Relaxed structures: CoCu4Al5

Films of CoCu4Al5 were cut with (010) or (100) faces. Each has the bulk's composition, and bare surfaces. Indices refer to the conventional cell of the ordered crystal (C2/m). The in-plane lattice was held at the bulk's, and all atoms relaxed.

The (010) surface of CoCu4Al5 (C2/m), 8.0 Å film, relaxed in r2SCAN:
40
Lattice="9.9966 -0.0044 0 -0.1404 6.6896 0 0 0 18.9847" pbc="T T F"
Al -0.07 3.345 6.394
Al 8.671 0.717 6.478
Cu 6.065 1.066 6.494
Al 3.524 1.402 6.523
Cu 7.495 3.095 6.508
Cu 2.361 3.59 6.508
Al 6.332 5.283 6.523
Cu 3.791 5.619 6.494
Al 1.185 5.969 6.478
Co 4.928 3.343 6.557
Co 0 0 8.388
Al 1.403 1.988 8.428
Al 8.453 4.697 8.428
Al 4.998 -0.002 8.484
Cu 7.405 0.11 8.541
Cu 8.836 2.232 8.525
Al 6.08 2.701 8.504
Al 3.777 3.984 8.504
Cu 1.02 4.453 8.525
Cu 2.451 6.575 8.541
Cu 7.52 3.228 10.443
Cu 2.337 3.457 10.443
Al 8.845 0.637 10.48
Cu 6.088 1.106 10.46
Al -0.07 3.345 10.501
Cu 3.768 5.58 10.46
Al 1.011 6.048 10.48
Al 3.525 1.354 10.556
Co 4.928 3.343 10.596
Al 6.331 5.331 10.556
Co 0 0 12.427
Cu 7.429 0.243 12.477
Al 1.404 1.94 12.461
Cu 8.859 2.272 12.49
Al 6.254 2.621 12.507
Al 3.603 4.064 12.507
Cu 0.997 4.413 12.49
Al 8.452 4.745 12.461
Cu 2.427 6.442 12.477
Al 4.998 -0.002 12.591

The (010) surface of CoCu4Al5 (C2/m), 8.0 Å film, relaxed in PBEsol:
40
Lattice="10.0009 0 0 -0.1375 6.6665 0 0 0 18.9847" pbc="T T F"
Al -0.069 3.333 6.382
Al 8.674 0.707 6.477
Cu 6.068 1.07 6.502
Al 3.528 1.401 6.521
Cu 7.5 3.083 6.508
Cu 2.363 3.583 6.508
Al 6.335 5.265 6.521
Cu 3.795 5.597 6.502
Al 1.19 5.96 6.477
Co 4.932 3.333 6.567
Co 0 0 8.393
Al 1.401 1.978 8.433
Al 8.462 4.688 8.433
Al 5 0 8.488
Cu 7.404 0.121 8.539
Cu 8.837 2.229 8.522
Al 6.095 2.704 8.509
Al 3.768 3.963 8.509
Cu 1.026 4.438 8.522
Cu 2.459 6.546 8.539
Cu 7.528 3.213 10.445
Cu 2.335 3.454 10.445
Al 8.838 0.629 10.476
Cu 6.096 1.105 10.463
Al -0.069 3.333 10.497
Cu 3.768 5.562 10.463
Al 1.026 6.037 10.476
Al 3.531 1.355 10.552
Co 4.932 3.333 10.592
Al 6.333 5.312 10.552
Co 0 0 12.418
Cu 7.433 0.25 12.477
Al 1.403 1.932 12.464
Cu 8.864 2.263 12.483
Al 6.259 2.627 12.508
Al 3.605 4.04 12.508
Cu 0.999 4.403 12.483
Al 8.46 4.734 12.464
Cu 2.431 6.417 12.477
Al 5 0 12.602
